Crystal record: Cu3TaAs2I2 (Cm)

Cu3TaAs2I2 was modelled from Cu3TaAs2I2 (Cmm2; itself made from Cu3VTe4 by substitution) by rearranging the As and I atoms into a pattern of space group Cm.

How was it computed?
The geometry is from PBEsol (VASP, 500 eV cutoff) under symmetry constraints. Values from the machine-learned potential PET-OMat-S follow a separate relaxation.

Computing times, on virtual CPUs of a shared server
Method | k-points | One run
PBEsol (VASP) | 5×5×5 | 2.8 min on 16 CPUs
PET-OMat-S | n/a | under 1 s on 1 CPU
One run is the wall time to compute the 16-atom cell from scratch, at fixed geometry with those k-points, plus any analysis of its bands, orbitals and charges, which differs between methods.

The density of states is a broadened average over interpolated bands, and can be 20% or more from the value at the Fermi level itself. The formation energy's elemental references include the I2 molecule.

Where are the atoms?
The crystal is monoclinic (Cm). Its primitive cell in POSCAR format:
Cu3TaAs2I2
1.0
8.079 0 0.0622
0 -8.1667 0
-4.0839 4.0834 -5.7957
Cu As I Ta
6 4 4 2
Direct
0.2699 0.2604 0.002
0.7253 0.771 0.9981
0.2699 0.7416 0.002
0.7253 0.2271 0.9981
0.7214 0.7388 0.4775
0.2424 0.2559 0.5119
0.3654 0.618 0.7399
0.3654 0.1219 0.7399
0.3638 0.6181 0.2361
0.8762 0.1268 0.2536
0.8691 0.1274 0.7396
0.8691 0.6122 0.7396
0.9187 0.6386 0.2772
0.4092 0.1333 0.2666
0.0076 0.0119 0.0238
0.5014 0.497 0.994

What does the calculation predict?
Property | Method and value
Formation energy (eV/atom) | PBEsol gives −0.029, PET-OMat-S gives −0.030
Volume per atom (Å³) | PBEsol gives 23.77, PET-OMat-S gives 25.40
Bulk modulus (GPa) | PET-OMat-S gives 24
Density of states within 0.4 eV of E_F (states/eV per atom) | PBEsol gives 0.28

It has no band gap in PBEsol.

What is known of its stability?
At 0 K, PET-OMat-S finds no imaginary vibration at the zone centre. In PBEsol another ordering, of space group Cmm2, lies 57 meV/atom lower.